Relaxed structures: NdS3

Hydrostatic pressure was applied to NdS3. The atoms and the lattice relaxed at each pressure.

NdS3 (Cmcm), at 0.5 GPa, spin-polarized, relaxed in rev-vdW-DF2 (VASP):
{"group": "Cmcm", "cell": {"a": 3.744, "b": 23.098, "c": 3.744}, "sites": [["Nd", "4c", 0, 0.1682, 0.75], ["S", "4c", 0, 0.0698, 0.25], ["S", "4c", 0, 0.296, 0.75], ["S", "4c", 0, 0.43, 0.25]]}

NdS3 (Cmcm), at 1 GPa, spin-polarized, relaxed in rev-vdW-DF2 (VASP):
{"group": "Cmcm", "cell": {"a": 3.737, "b": 22.98, "c": 3.737}, "sites": [["Nd", "4c", 0, 0.168, 0.75], ["S", "4c", 0, 0.0692, 0.25], ["S", "4c", 0, 0.2961, 0.75], ["S", "4c", 0, 0.4306, 0.25]]}

NdS3 (Cmcm), at 2 GPa, spin-polarized, relaxed in rev-vdW-DF2 (VASP):
{"group": "Cmcm", "cell": {"a": 3.725, "b": 22.775, "c": 3.724}, "sites": [["Nd", "4c", 0, 0.1675, 0.75], ["S", "4c", 0, 0.0683, 0.25], ["S", "4c", 0, 0.2962, 0.75], ["S", "4c", 0, 0.4315, 0.25]]}
